Relaxed structures: Hf4Ru7Si6

One point defect at a time was put into Hf4Ru7Si6: Ru vacancy (6-fold site); Hf vacancy. The perfect cell has 34 atoms. Its lattice was held, and the atoms relaxed.

Hf4Ru7Si6 (Im-3m), relaxed in r2SCAN (VASP):
{"group": "Im-3m", "cell": {"a": 7.986}, "sites": [["Hf", "8c", 0.25, 0.25, 0.25], ["Ru", "2a", 0, 0, 0], ["Ru", "12d", 0, 0.25, 0.5], ["Si", "12e", 0, 0, 0.3112]]}

Hf4Ru7Si6 (Im-3m), relaxed in PBEsol (GPAW):
{"group": "Im-3m", "cell": {"a": 7.959}, "sites": [["Hf", "8c", 0.25, 0.25, 0.25], ["Ru", "2a", 0, 0, 0], ["Ru", "12d", 0, 0.25, 0.5], ["Si", "12e", 0, 0, 0.3103]]}

Hf4Ru7Si6 (Im-3m), relaxed in vdW-DF2 (VASP):
{"group": "Im-3m", "cell": {"a": 8.188}, "sites": [["Hf", "8c", 0.25, 0.25, 0.25], ["Ru", "2a", 0, 0, 0], ["Ru", "12d", 0, 0.25, 0.5], ["Si", "12e", 0, 0, 0.3111]]}

A neutral Ru vacancy (6-fold site) in Hf4Ru7Si6 (Im-3m), 34-atom cell, relaxed in r2SCAN (VASP):
{"group": "Pm-3m", "cell": {"a": 7.986}, "sites": [["Hf", "8g", 0.2559, 0.2559, 0.2559], ["Ru", "1b", 0.5, 0.5, 0.5], ["Ru", "12h", 0, 0.2509, 0.5], ["Si", "6e", 0, 0, 0.3163], ["Si", "6f", 0.1875, 0.5, 0.5]]}

A neutral Ru vacancy (6-fold site) in Hf4Ru7Si6 (Im-3m), 34-atom cell, relaxed in PBEsol (GPAW):
{"group": "Pm-3m", "cell": {"a": 7.959}, "sites": [["Hf", "8g", 0.2556, 0.2556, 0.2556], ["Ru", "1b", 0.5, 0.5, 0.5], ["Ru", "12h", 0, 0.2504, 0.5], ["Si", "6e", 0, 0, 0.3106], ["Si", "6f", 0.1885, 0.5, 0.5]]}

A neutral Ru vacancy (6-fold site) in Hf4Ru7Si6 (Im-3m), 34-atom cell, relaxed in vdW-DF2 (VASP):
{"group": "Pm-3m", "cell": {"a": 8.188}, "sites": [["Hf", "8g", 0.2536, 0.2536, 0.2536], ["Ru", "1b", 0.5, 0.5, 0.5], ["Ru", "12h", 0, 0.2517, 0.5], ["Si", "6e", 0, 0, 0.3176], ["Si", "6f", 0.1895, 0.5, 0.5]]}

A neutral Hf vacancy in Hf4Ru7Si6 (Im-3m), 34-atom cell, relaxed in r2SCAN (VASP):
{"group": "R-3m", "cell": {"a": 11.294, "c": 13.832}, "sites": [["Hf", "3b", 0, 0, 0.5], ["Hf", "9d", 0, 0.5, 0.5], ["Hf", "9e", 0, 0.5, 0], ["Ru", "6c", 0, 0, 0.2606], ["Ru", "18f", 0, 0.2426, 0], ["Ru", "18g", 0, 0.2524, 0.5], ["Si", "18h", 0.0999, 0.1997, 0.1459], ["Si", "18h", 0.1056, 0.2111, 0.6425]]}

A neutral Hf vacancy in Hf4Ru7Si6 (Im-3m), 34-atom cell, relaxed in PBEsol (GPAW):
{"group": "R-3m", "cell": {"a": 11.256, "c": 13.785}, "sites": [["Hf", "3b", 0, 0, 0.5], ["Hf", "9d", 0, 0.5, 0.5], ["Hf", "9e", 0, 0.5, 0], ["Ru", "6c", 0, 0, 0.2609], ["Ru", "18f", 0, 0.2421, 0], ["Ru", "18g", 0, 0.2523, 0.5], ["Si", "18h", 0.0986, 0.1972, 0.1458], ["Si", "18h", 0.1054, 0.2108, 0.6431]]}

A neutral Hf vacancy in Hf4Ru7Si6 (Im-3m), 34-atom cell, relaxed in vdW-DF2 (VASP):
{"group": "R-3m", "cell": {"a": 11.579, "c": 14.181}, "sites": [["Hf", "3b", 0, 0, 0.5], ["Hf", "9d", 0, 0.5, 0.5], ["Hf", "9e", 0, 0.5, 0], ["Ru", "6c", 0, 0, 0.2596], ["Ru", "18f", 0, 0.2447, 0], ["Ru", "18g", 0, 0.2516, 0.5], ["Si", "18h", 0.1003, 0.2007, 0.145], ["Si", "18h", 0.105, 0.2101, 0.6432]]}
